Relaxed structures: ZnV2O4

In ZnV2O4, every V atom was replaced by Cr, Mn or Ni. Each began in the structure of ZnV2O4, and the atoms and the lattice relaxed within its symmetry.

ZnV2O4 (I41/amd), spin-polarized, relaxed in PBE (SIESTA):
{"group": "I4_1/amd", "origin": 2, "cell": {"a": 5.931, "c": 8.552}, "sites": [["O", "16h", 0, 0.0193, 0.2613], ["V", "8d", 0, 0, 0.5], ["Zn", "4a", 0, 0.25, 0.875]]}

ZnCr2O4 (I41/amd), spin-polarized, relaxed in PBEsol (VASP):
{"group": "I4_1/amd", "origin": 2, "cell": {"a": 5.895, "c": 8.156}, "sites": [["Cr", "8c", 0, 0, 0], ["O", "16h", 0, 0.0261, 0.7576], ["Zn", "4b", 0, 0.25, 0.375]]}

ZnMn2O4 (I41/amd), spin-polarized, relaxed in PBEsol (VASP):
{"group": "I4_1/amd", "origin": 2, "cell": {"a": 5.687, "c": 9.225}, "sites": [["Mn", "8d", 0, 0, 0.5], ["O", "16h", 0, 0.0247, 0.2545], ["Zn", "4a", 0, 0.25, 0.875]]}

ZnMn2O4 (I41/amd), spin-polarized, relaxed in PBE (SIESTA):
{"group": "I4_1/amd", "origin": 2, "cell": {"a": 5.758, "c": 9.434}, "sites": [["Mn", "8d", 0, 0, 0.5], ["O", "16h", 0, 0.025, 0.2552], ["Zn", "4a", 0, 0.25, 0.875]]}

ZnNi2O4 (Imma), spin-polarized, relaxed in PBEsol (VASP):
{"group": "Imma", "cell": {"a": 5.717, "b": 5.763, "c": 8.258}, "sites": [["Ni", "4a", 0, 0, 0], ["Ni", "4c", 0.25, 0.25, 0.25], ["O", "8h", 0, 0.0275, 0.2292], ["O", "8i", 0.2229, 0.25, 0.0057], ["Zn", "4e", 0, 0.25, 0.633]]}

ZnNi2O4 (Imma), spin-polarized, relaxed in PBE (SIESTA):
{"group": "Imma", "cell": {"a": 5.82, "b": 5.867, "c": 8.351}, "sites": [["Ni", "4a", 0, 0, 0], ["Ni", "4c", 0.25, 0.25, 0.25], ["O", "8h", 0, 0.0274, 0.2299], ["O", "8i", 0.2227, 0.25, 0.0062], ["Zn", "4e", 0, 0.25, 0.6329]]}

ZnNi2O4 (Imma), held on the lattice of ZnV2O4, spin-polarized, relaxed in PBEsol (VASP):
{"group": "Imma", "cell": {"a": 5.848, "b": 5.848, "c": 8.395}, "sites": [["Ni", "4a", 0, 0, 0], ["Ni", "4c", 0.25, 0.25, 0.25], ["O", "8h", 0, 0.0291, 0.2361], ["O", "8i", 0.2209, 0.25, 0.0137], ["Zn", "4e", 0, 0.25, 0.6251]]}

ZnNi2O4 (Imma), held on the lattice of ZnV2O4, spin-polarized, relaxed in PBE (SIESTA):
{"group": "Imma", "cell": {"a": 5.932, "b": 5.932, "c": 8.55}, "sites": [["Ni", "4a", 0, 0, 0], ["Ni", "4c", 0.25, 0.25, 0.25], ["O", "8h", 0, 0.0285, 0.2355], ["O", "8i", 0.2215, 0.25, 0.014], ["Zn", "4e", 0, 0.25, 0.6252]]}
